K2CdSnI6 (R3)

K2CdSnI6 was modelled from K2CdSnBr6 (R3) by replacing Br by I.

How was it computed?
r2SCAN: meta-GGA DFT (VASP), gave the structure
G0W0@r2SCAN: many-body GW (VASP), at the r2SCAN geometry
PBEsol: plane-wave DFT (GPAW), relaxed for itself

Computing times, on virtual CPUs of a shared Intel Xeon server
Method | k-points | One run
r2SCAN (VASP) | 4×4×4 | not given
r2SCAN (GPAW) | 4×4×4 | 6.2 min on 8 CPUs
PBEsol (GPAW) | 4×4×4 | 3 min on 2 CPUs
r2SCAN+D3(BJ) (GPAW) | 4×4×4 | 10 min on 2 CPUs
DD-RSH-CAM (VASP) | 2×2×2 | not given
HSE06 (VASP) | 2×2×2 | not given
G0W0@r2SCAN (VASP) | 2×2×2 | not given
evGW0@r2SCAN (VASP) | 2×2×2 | not given
One run is the wall time to compute the 10-atom cell from scratch, at fixed geometry with those k-points, plus any analysis of its bands, orbitals and charges, which differs between methods. One run of DD-RSH-CAM (VASP) leaves out the run for its permittivity. Semilocal runs correct the energies, forces and stresses of HSE06 (VASP) for a coarse k-mesh, and a single run's time leaves them out.

A machine-learned potential finds that this structure, once disturbed, distorts and gains at least 14 meV per atom. The G0W0@r2SCAN gap is rough, as its basis and k-mesh aren't fully converged. Spin-orbit coupling is left out of the properties listed below, though the crystal holds I. The formation energy's elemental references include the I2 molecule.

Where are the atoms?
The crystal is trigonal (R3). Its primitive cell in extended XYZ format, in Å:
10
Lattice="4.2018 2.4259 7.0087 -4.2018 2.4259 7.0087 0 -4.8518 7.0087" pbc="T T T"
K 0 0 20.973
K 0 0 10.498
I 3.401 0.033 11.381
I -1.672 -2.962 11.381
I -1.729 2.928 11.381
I 1.611 -1.846 7.804
I -2.404 -0.472 7.804
I 0.793 2.318 7.804
Cd 0 0 5.943
Sn 0 0 16.457

What does the calculation predict?
Method | Band gap (eV) | Formation energy (eV/atom) | Volume per atom (Å³) | Bulk modulus (GPa)
r2SCAN | 1.52 | −1.166 | 42.86 | 19
G0W0@r2SCAN | 2.42 | n/a | n/a | n/a
PBEsol | 1.14 | −1.077 | 41.05 | 19

In r2SCAN the gap is indirect; the valence edge is mainly I p and Sn s; the conduction edge is mainly Cd s, Sn p and I p. The self-consistent evGW0@r2SCAN in the program VASP gives a band gap of 2.52 eV.

What is known of its stability?
At 0 K, PBEsol finds no imaginary vibration at the zone centre.